Relaxed structures: CaCrF6

In CaCrF6, one Ca atom in 4 was replaced by Zn or Bi. All runs used one cell of 32 atoms, in which the atoms and the lattice relaxed.

CaCrF6 (R-3), spin-polarized, relaxed in r2SCAN:
{"group": "R-3", "cell": {"a": 5.279, "c": 14.234}, "sites": [["Ca", "3a", 0, 0, 0], ["Cr", "3b", 0, 0, 0.5], ["F", "18f", 0.0201, 0.7293, 0.5745]]}

CaCrF6 (R-3), spin-polarized, relaxed in PBEsol:
{"group": "R-3", "cell": {"a": 5.574, "c": 14.069}, "sites": [["Ca", "3a", 0, 0, 0], ["Cr", "3b", 0, 0, 0.5], ["F", "18f", 0.0369, 0.5909, 0.2415]]}

Zn substituting for Ca in CaCrF6 (R-3), 1 in 4, spin-polarized, relaxed in r2SCAN:
{"group": "R-3", "cell": {"a": 10.316, "c": 14.059}, "sites": [["Ca", "9e", 0, 0.5, 0], ["Cr", "3b", 0, 0, 0.5], ["Cr", "9d", 0, 0.5, 0.5], ["F", "18f", 0.0014, 0.8573, 0.5757], ["F", "18f", 0.0058, 0.687, 0.7719], ["F", "18f", 0.0295, 0.1959, 0.753], ["F", "18f", 0.0429, 0.8619, 0.9165], ["Zn", "3a", 0, 0, 0]]}

Zn substituting for Ca in CaCrF6 (R-3), 1 in 4, spin-polarized, relaxed in PBEsol:
{"group": "R-3", "cell": {"a": 10.723, "c": 13.853}, "sites": [["Ca", "9e", 0, 0.5, 0], ["Cr", "3b", 0, 0, 0.5], ["Cr", "9d", 0, 0.5, 0.5], ["F", "18f", 0.001, 0.7016, 0.7755], ["F", "18f", 0.0136, 0.1445, 0.424], ["F", "18f", 0.0317, 0.2144, 0.7475], ["F", "18f", 0.0636, 0.8848, 0.9153], ["Zn", "3a", 0, 0, 0]]}

Zn substituting for Ca in CaCrF6 (R-3), 1 in 4, spin-polarized, relaxed in r2SCAN+rVV10:
{"group": "R-3", "cell": {"a": 10.024, "c": 14.094}, "sites": [["Ca", "9e", 0, 0.5, 0], ["Cr", "3b", 0, 0, 0.5], ["Cr", "9d", 0, 0.5, 0.5], ["F", "18f", 0.0046, 0.6593, 0.4374], ["F", "18f", 0.0108, 0.8585, 0.5758], ["F", "18f", 0.0291, 0.1862, 0.7546], ["F", "18f", 0.0326, 0.8506, 0.9171], ["Zn", "3a", 0, 0, 0]]}

Bi substituting for Ca in CaCrF6 (R-3), 1 in 4, spin-polarized, relaxed in r2SCAN:
{"group": "R-3", "cell": {"a": 10.574, "c": 14.284}, "sites": [["Bi", "3a", 0, 0, 0], ["Ca", "9e", 0, 0.5, 0], ["Cr", "3b", 0, 0, 0.5], ["Cr", "9d", 0, 0.5, 0.5], ["F", "18f", 0.0068, 0.6384, 0.4204], ["F", "18f", 0.0116, 0.1461, 0.4256], ["F", "18f", 0.0178, 0.1977, 0.7614], ["F", "18f", 0.0189, 0.8363, 0.9067]]}

Bi substituting for Ca in CaCrF6 (R-3), 1 in 4, spin-polarized, relaxed in PBEsol:
{"group": "R-3", "cell": {"a": 11.081, "c": 14.113}, "sites": [["Bi", "3a", 0, 0, 0], ["Ca", "9e", 0, 0.5, 0], ["Cr", "3b", 0, 0, 0.5], ["Cr", "9d", 0, 0.5, 0.5], ["F", "18f", 0.0137, 0.2159, 0.7639], ["F", "18f", 0.0274, 0.7231, 0.7515], ["F", "18f", 0.0366, 0.8547, 0.9079], ["F", "18f", 0.0384, 0.1496, 0.4252]]}

Bi substituting for Ca in CaCrF6 (R-3), 1 in 4, spin-polarized, relaxed in r2SCAN+rVV10:
{"group": "R-3", "cell": {"a": 10.188, "c": 14.363}, "sites": [["Bi", "3a", 0, 0, 0], ["Ca", "9e", 0, 0.5, 0], ["Cr", "3b", 0, 0, 0.5], ["Cr", "9d", 0, 0.5, 0.5], ["F", "18f", 0.0013, 0.855, 0.5743], ["F", "18f", 0.0053, 0.3619, 0.5786], ["F", "18f", 0.0087, 0.8241, 0.9072], ["F", "18f", 0.0193, 0.1863, 0.7611]]}
